Relaxed structures: SrCl2

In SrCl2, every Cl atom was replaced by F, Br or I. Each began in the structure of SrCl2, and the atoms and the lattice relaxed within its symmetry.

SrCl2 (Fm-3m), relaxed in PW91 (VASP):
{"group": "Fm-3m", "cell": {"a": 7.036}, "sites": [["Cl", "8c", 0.25, 0.25, 0.25], ["Sr", "4a", 0, 0, 0]]}

SrCl2 (Fm-3m), relaxed in RPBE (SIESTA):
{"group": "Fm-3m", "cell": {"a": 7.206}, "sites": [["Cl", "8c", 0.25, 0.25, 0.25], ["Sr", "4a", 0, 0, 0]]}

SrF2 (Fm-3m), relaxed in PW91 (VASP):
{"group": "Fm-3m", "cell": {"a": 5.854}, "sites": [["F", "8c", 0.25, 0.25, 0.25], ["Sr", "4a", 0, 0, 0]]}

SrF2 (Fm-3m), relaxed in RPBE (SIESTA):
{"group": "Fm-3m", "cell": {"a": 5.98}, "sites": [["F", "8c", 0.25, 0.25, 0.25], ["Sr", "4a", 0, 0, 0]]}

SrBr2 (Fm-3m), relaxed in PBEsol (GPAW):
{"group": "Fm-3m", "cell": {"a": 7.314}, "sites": [["Br", "8c", 0.25, 0.25, 0.25], ["Sr", "4a", 0, 0, 0]]}

SrBr2 (Fm-3m), relaxed in PW91 (VASP):
{"group": "Fm-3m", "cell": {"a": 7.448}, "sites": [["Br", "8c", 0.25, 0.25, 0.25], ["Sr", "4a", 0, 0, 0]]}

SrBr2 (Fm-3m), relaxed in RPBE (SIESTA):
{"group": "Fm-3m", "cell": {"a": 7.625}, "sites": [["Br", "8c", 0.25, 0.25, 0.25], ["Sr", "4a", 0, 0, 0]]}

SrI2 (Fm-3m), relaxed in PBEsol (GPAW):
{"group": "Fm-3m", "cell": {"a": 7.911}, "sites": [["I", "8c", 0.25, 0.25, 0.25], ["Sr", "4a", 0, 0, 0]]}

SrI2 (Fm-3m), relaxed in PW91 (VASP):
{"group": "Fm-3m", "cell": {"a": 8.061}, "sites": [["I", "8c", 0.25, 0.25, 0.25], ["Sr", "4a", 0, 0, 0]]}

SrI2 (Fm-3m), relaxed in RPBE (SIESTA):
{"group": "Fm-3m", "cell": {"a": 8.251}, "sites": [["I", "8c", 0.25, 0.25, 0.25], ["Sr", "4a", 0, 0, 0]]}

SrBr2 (Fm-3m), held on the lattice of SrCl2, relaxed in PBEsol (GPAW):
{"group": "Fm-3m", "cell": {"a": 6.914}, "sites": [["Br", "8c", 0.25, 0.25, 0.25], ["Sr", "4a", 0, 0, 0]]}

SrBr2 (Fm-3m), held on the lattice of SrCl2, relaxed in PW91 (VASP):
{"group": "Fm-3m", "cell": {"a": 7.037}, "sites": [["Br", "8c", 0.25, 0.25, 0.25], ["Sr", "4a", 0, 0, 0]]}

SrBr2 (Fm-3m), held on the lattice of SrCl2, relaxed in RPBE (SIESTA):
{"group": "Fm-3m", "cell": {"a": 7.207}, "sites": [["Br", "8c", 0.25, 0.25, 0.25], ["Sr", "4a", 0, 0, 0]]}
